Relaxed structures: InAlPSb

In InAlPSb, every Al atom was replaced by B or Ga. Each began in the structure of InAlPSb, and the atoms and the lattice relaxed within its symmetry.

InAlPSb (R3m), relaxed in SG4 (VASP):
{"group": "R3m", "cell": {"a": 4.226, "c": 41.9}, "sites": [["Al", "3a", 0, 0, 0.0022], ["Al", "3a", 0, 0, 0.7553], ["In", "3a", 0, 0, 0.2438], ["In", "3a", 0, 0, 0.4976], ["P", "3a", 0, 0, 0.1836], ["P", "3a", 0, 0, 0.4364], ["Sb", "3a", 0, 0, 0.6917], ["Sb", "3a", 0, 0, 0.9392]]}

InAlPSb (R3m), relaxed in HSE06 (our DFT code):
{"group": "R3m", "cell": {"a": 4.249, "c": 42.034}, "sites": [["Al", "3a", 0, 0, 0.2454], ["Al", "3a", 0, 0, 0.9979], ["In", "3a", 0, 0, 0.5021], ["In", "3a", 0, 0, 0.7556], ["P", "3a", 0, 0, 0.5634], ["P", "3a", 0, 0, 0.816], ["Sb", "3a", 0, 0, 0.0608], ["Sb", "3a", 0, 0, 0.3088]]}

InBPSb (R3m), unstable to distortion according to a learned potential, relaxed in r2SCAN (our DFT code):
{"group": "R3m", "cell": {"a": 3.514, "c": 48.339}, "sites": [["B", "3a", 0, 0, 0.2523], ["B", "3a", 0, 0, 0.9838], ["In", "3a", 0, 0, 0.5206], ["In", "3a", 0, 0, 0.7655], ["P", "3a", 0, 0, 0.5735], ["P", "3a", 0, 0, 0.824], ["Sb", "3a", 0, 0, 0.0303], ["Sb", "3a", 0, 0, 0.3]]}

InBPSb (R3m), unstable to distortion according to a learned potential, relaxed in PBEsol (our DFT code):
{"group": "R3m", "cell": {"a": 3.473, "c": 47.552}, "sites": [["B", "3a", 0, 0, 0.2525], ["B", "3a", 0, 0, 0.9854], ["In", "3a", 0, 0, 0.5202], ["In", "3a", 0, 0, 0.7624], ["P", "3a", 0, 0, 0.5739], ["P", "3a", 0, 0, 0.8221], ["Sb", "3a", 0, 0, 0.0326], ["Sb", "3a", 0, 0, 0.3009]]}

InBPSb (R3m), unstable to distortion according to a learned potential, relaxed in SG4 (VASP):
{"group": "R3m", "cell": {"a": 3.454, "c": 47.422}, "sites": [["B", "3a", 0, 0, 0.0141], ["B", "3a", 0, 0, 0.7475], ["In", "3a", 0, 0, 0.238], ["In", "3a", 0, 0, 0.4799], ["P", "3a", 0, 0, 0.1785], ["P", "3a", 0, 0, 0.426], ["Sb", "3a", 0, 0, 0.699], ["Sb", "3a", 0, 0, 0.9669]]}

InBPSb (R3m), unstable to distortion according to a learned potential, relaxed in HISS (our DFT code):
{"group": "R3m", "cell": {"a": 3.498, "c": 47.754}, "sites": [["B", "3a", 0, 0, 0.2523], ["B", "3a", 0, 0, 0.9838], ["In", "3a", 0, 0, 0.5204], ["In", "3a", 0, 0, 0.7652], ["P", "3a", 0, 0, 0.5734], ["P", "3a", 0, 0, 0.8242], ["Sb", "3a", 0, 0, 0.0305], ["Sb", "3a", 0, 0, 0.3002]]}

InBPSb (R3m), unstable to distortion according to a learned potential, relaxed in HSE06 (our DFT code):
{"group": "R3m", "cell": {"a": 3.502, "c": 47.856}, "sites": [["B", "3a", 0, 0, 0.0155], ["B", "3a", 0, 0, 0.7473], ["In", "3a", 0, 0, 0.2371], ["In", "3a", 0, 0, 0.4795], ["P", "3a", 0, 0, 0.1766], ["P", "3a", 0, 0, 0.4261], ["Sb", "3a", 0, 0, 0.6993], ["Sb", "3a", 0, 0, 0.9686]]}

InGaPSb (R3m), relaxed in SG4 (VASP):
{"group": "R3m", "cell": {"a": 4.222, "c": 41.783}, "sites": [["Ga", "3a", 0, 0, 0.245], ["Ga", "3a", 0, 0, 0.9973], ["In", "3a", 0, 0, 0.5027], ["In", "3a", 0, 0, 0.7561], ["P", "3a", 0, 0, 0.5637], ["P", "3a", 0, 0, 0.8164], ["Sb", "3a", 0, 0, 0.0602], ["Sb", "3a", 0, 0, 0.3086]]}

InGaPSb (R3m), relaxed in HISS (our DFT code):
{"group": "R3m", "cell": {"a": 4.223, "c": 41.662}, "sites": [["Ga", "3a", 0, 0, 0.0022], ["Ga", "3a", 0, 0, 0.7541], ["In", "3a", 0, 0, 0.2446], ["In", "3a", 0, 0, 0.4979], ["P", "3a", 0, 0, 0.1841], ["P", "3a", 0, 0, 0.4367], ["Sb", "3a", 0, 0, 0.6907], ["Sb", "3a", 0, 0, 0.9394]]}

InGaPSb (R3m), relaxed in HSE06 (our DFT code):
{"group": "R3m", "cell": {"a": 4.252, "c": 41.952}, "sites": [["Ga", "3a", 0, 0, 0.0023], ["Ga", "3a", 0, 0, 0.7543], ["In", "3a", 0, 0, 0.2446], ["In", "3a", 0, 0, 0.4979], ["P", "3a", 0, 0, 0.1841], ["P", "3a", 0, 0, 0.4367], ["Sb", "3a", 0, 0, 0.6908], ["Sb", "3a", 0, 0, 0.9394]]}

InGaPSb (R3m), held on the lattice of InAlPSb, relaxed in r2SCAN (our DFT code):
{"group": "R3m", "cell": {"a": 4.255, "c": 42.082}, "sites": [["Ga", "3a", 0, 0, 0.0024], ["Ga", "3a", 0, 0, 0.7542], ["In", "3a", 0, 0, 0.2445], ["In", "3a", 0, 0, 0.4977], ["P", "3a", 0, 0, 0.1841], ["P", "3a", 0, 0, 0.4366], ["Sb", "3a", 0, 0, 0.6909], ["Sb", "3a", 0, 0, 0.9397]]}

InGaPSb (R3m), held on the lattice of InAlPSb, relaxed in PBEsol (our DFT code):
{"group": "R3m", "cell": {"a": 4.237, "c": 41.918}, "sites": [["Ga", "3a", 0, 0, 0.2452], ["Ga", "3a", 0, 0, 0.9975], ["In", "3a", 0, 0, 0.5025], ["In", "3a", 0, 0, 0.7559], ["P", "3a", 0, 0, 0.5636], ["P", "3a", 0, 0, 0.8162], ["Sb", "3a", 0, 0, 0.0603], ["Sb", "3a", 0, 0, 0.3088]]}

InGaPSb (R3m), held on the lattice of InAlPSb, relaxed in SG4 (VASP):
{"group": "R3m", "cell": {"a": 4.228, "c": 41.882}, "sites": [["Ga", "3a", 0, 0, 0.245], ["Ga", "3a", 0, 0, 0.9974], ["In", "3a", 0, 0, 0.5027], ["In", "3a", 0, 0, 0.7561], ["P", "3a", 0, 0, 0.5637], ["P", "3a", 0, 0, 0.8164], ["Sb", "3a", 0, 0, 0.0602], ["Sb", "3a", 0, 0, 0.3086]]}

InGaPSb (R3m), held on the lattice of InAlPSb, relaxed in HISS (our DFT code):
{"group": "R3m", "cell": {"a": 4.229, "c": 41.801}, "sites": [["Ga", "3a", 0, 0, 0.0022], ["Ga", "3a", 0, 0, 0.7541], ["In", "3a", 0, 0, 0.2446], ["In", "3a", 0, 0, 0.4979], ["P", "3a", 0, 0, 0.1842], ["P", "3a", 0, 0, 0.4368], ["Sb", "3a", 0, 0, 0.6907], ["Sb", "3a", 0, 0, 0.9394]]}

InGaPSb (R3m), held on the lattice of InAlPSb, relaxed in HSE06 (our DFT code):
{"group": "R3m", "cell": {"a": 4.25, "c": 42.022}, "sites": [["Ga", "3a", 0, 0, 0.2457], ["Ga", "3a", 0, 0, 0.9978], ["In", "3a", 0, 0, 0.5021], ["In", "3a", 0, 0, 0.7555], ["P", "3a", 0, 0, 0.5633], ["P", "3a", 0, 0, 0.8159], ["Sb", "3a", 0, 0, 0.0605], ["Sb", "3a", 0, 0, 0.3092]]}
